Relaxed structures: SrSnP

One point defect at a time was put into SrSnP: P vacancy; Sr vacancy; Sn interstitial. The perfect cell has 24 atoms. Its lattice was held, and the atoms relaxed.

SrSnP (P4/nmm), relaxed in PBEsol (VASP):
{"group": "P4/nmm", "origin": 2, "cell": {"a": 4.325, "c": 8.891}, "sites": [["P", "2c", 0.25, 0.25, 0.6715], ["Sn", "2c", 0.25, 0.25, 0.9479], ["Sr", "2c", 0.25, 0.25, 0.3324]]}

A neutral P vacancy in SrSnP (P4/nmm), 24-atom cell, relaxed in PBEsol (VASP):
{"group": "I4mm", "cell": {"a": 8.649, "c": 17.781}, "sites": [["P", "2a", 0, 0, 0.9154], ["P", "4b", 0, 0.5, 0.4131], ["P", "8c", 0.2488, 0.2488, 0.5832], ["Sn", "2a", 0, 0, 0.2857], ["Sn", "2a", 0, 0, 0.7775], ["Sn", "4b", 0, 0.5, 0.2732], ["Sn", "8c", 0.2398, 0.2398, 0.2233], ["Sr", "2a", 0, 0, 0.0873], ["Sr", "2a", 0, 0, 0.5982], ["Sr", "4b", 0, 0.5, 0.0824], ["Sr", "8c", 0.2446, 0.2446, 0.9146]]}

A neutral Sr vacancy in SrSnP (P4/nmm), 24-atom cell, relaxed in PBEsol (VASP):
{"group": "I4mm", "cell": {"a": 8.649, "c": 17.781}, "sites": [["P", "2a", 0, 0, 0.412], ["P", "2a", 0, 0, 0.9131], ["P", "4b", 0, 0.5, 0.4148], ["P", "8c", 0.2498, 0.2498, 0.5863], ["Sn", "2a", 0, 0, 0.276], ["Sn", "2a", 0, 0, 0.7738], ["Sn", "4b", 0, 0.5, 0.2771], ["Sn", "8c", 0.249, 0.249, 0.7217], ["Sr", "2a", 0, 0, 0.0833], ["Sr", "4b", 0, 0.5, 0.085], ["Sr", "8c", 0.2478, 0.2478, 0.4181]]}

A neutral Sn interstitial in SrSnP (P4/nmm), 24-atom cell, relaxed in PBEsol (VASP):
25
Lattice="0 8.6492 0 -8.6492 0 0 4.3246 4.3246 8.8907" pbc="T T T"
Sn -8.343 1.514 0.463
Sn -4.776 2.546 0.529
Sn -4.841 6.101 0.519
Sn -8.24 6.91 0.506
P 0.034 2.099 2.876
P -4.304 2.194 2.933
Sr -2.094 4.327 2.884
P -4.308 6.453 2.917
P 0.038 6.531 2.93
Sr -2.171 8.641 2.922
Sr -6.552 4.319 2.981
Sr -6.392 8.649 3.086
Sr -0.035 10.798 5.847
P 2.156 4.338 5.88
Sr -4.272 6.416 5.877
Sr -0.019 6.532 5.881
P -2.189 8.656 5.944
Sr -4.253 10.908 5.894
P -2.099 4.345 5.95
P 2.22 8.687 6.257
Sn 1.784 4.38 8.332
Sn -1.458 4.334 8.357
Sn -2.715 8.57 8.388
Sn 2.252 7.33 8.49
Sn 2.193 10.108 8.476
